Mg2Co2Ir2O9 (P-3c1)

The starting structure is that of Mg2Mn2Ta2O9 (P-3c1), with Mn replaced by Co, and Ta replaced by Ir.

VASP relaxed the atoms and the lattice in PBE+U, with PBE PAW potentials (O, Mg, Co, Ir), a 520 eV cutoff, Gaussian smearing of 0.05 eV, U = 3.32 eV on Co d and 5×5×2 k-points along the computed cell's own vectors. r2SCAN was run once at that geometry, with no U, from the same starting spins. The spins are collinear and spin–orbit coupling is left out, so no moment has an orbital part. An atom's moment is the part within a sphere round it, so the atoms' moments needn't add up to the cell's. In a test, such moments on V to Ni lay typically 0.2 to 0.4 μB from measured ordered moments. In a test, a search of spin orders like the one below ended with antiparallel spins for three in four known antiferromagnets, and with parallel ones for seven in eight ferromagnets.

Computing times, on virtual CPUs of a shared Intel Xeon server
Method | k-points | Work | Runs | Total CPU time
PBE+U (VASP) | 5×5×2 | 1 cell of 30 atoms, relaxed | 27 | 51 h
r2SCAN (VASP) | 5×5×2 | 1 cell of 30 atoms, fixed geometry | 1 | 3.2 h
A total includes any relaxation, mostly from another method's geometry, and further runs for band edges, spin states, other properties or references, whose cells and meshes can differ.

In a metal, r2SCAN tends to overstate moments. The PBE+U formation energy is against the pure elements, each relaxed by the same method but with no U on Co. It includes the fitted corrections of Wang et al. (2021) that the Materials Project uses: −0.687 eV for each O and −1.638 eV for each Co. In a test on known compounds, such values lay typically 0.05 eV per atom from measured enthalpies, and over 0.18 in one case of ten. It doesn't show whether the crystal is stable against other compounds.

The crystal is trigonal (P-3c1). Its 30-atom cell in POSCAR format:
Mg2Co2Ir2O9
1.0
5.1193 0 0
-2.5596 4.4334 0
0 0 13.961
O Mg Co Ir
18 4 4 4
Direct
0.2963 0 0.75
0.7037 0 0.25
0 0.2963 0.75
0 0.7037 0.25
0.7037 0.7037 0.75
0.2963 0.2963 0.25
0.3497 0.3271 0.5831
0.6503 0.6729 0.4169
0.6729 0.0225 0.5831
0.3271 0.3497 0.9169
0.3271 0.9775 0.4169
0.6729 0.6503 0.0831
0.9775 0.6503 0.5831
0.0225 0.6729 0.9169
0.0225 0.3497 0.4169
0.9775 0.3271 0.0831
0.6503 0.9775 0.9169
0.3497 0.0225 0.0831
0.3333 0.6667 0.8157
0.6667 0.3333 0.1843
0.6667 0.3333 0.6843
0.3333 0.6667 0.3157
0.3333 0.6667 0.5175
0.6667 0.3333 0.4825
0.6667 0.3333 0.9825
0.3333 0.6667 0.0175
0 0 0.6497
0 0 0.3503
0 0 0.8503
0 0 0.1497

Spin moments in μB, in the same order of atoms:
PBE+U: −0.05 −0.05 −0.05 −0.05 −0.05 −0.05 −0.12 −0.12 −0.12 −0.12 −0.12 −0.12 −0.12 −0.12 −0.12 −0.12 −0.12 −0.12 0.00 0.00 0.00 0.00 2.44 2.44 2.44 2.44 −0.92 −0.92 −0.92 −0.92
r2SCAN: 0.00 0.00 0.00 0.00 0.00 0.00 −0.02 −0.02 −0.02 −0.02 −0.02 −0.02 −0.02 −0.02 −0.02 −0.02 −0.02 −0.02 0.00 0.00 0.00 0.00 0.90 0.90 0.90 0.90 0.10 0.10 0.10 0.10

Net spin moment of the 30-atom cell: PBE+U gives 4.00 μB, r2SCAN gives 3.84 μB
Formation energy: PBE+U gives −1.700 eV/atom
Volume: PBE+U gives 10.56 Å³ per atom

In PBE+U the state given has antiparallel spins that don't cancel, and no gap or one of under 0.1 eV. Its spins started with sizes of 0.6 μB on Co and 1 μB on Ir. The crystal was first relaxed from a start with parallel spins, and two other patterns of signs were then tried at that geometry. The first state is the one given. The nearest other had antiparallel spins that cancel, and lay 19 meV per atom of Co or Ir above it. An order that wasn't tried may lie lower. The relaxation kept the symmetry of the atoms and their starting spins. Any distortions of under 0.02 Å were then averaged out. r2SCAN reached another spin state than PBE+U did.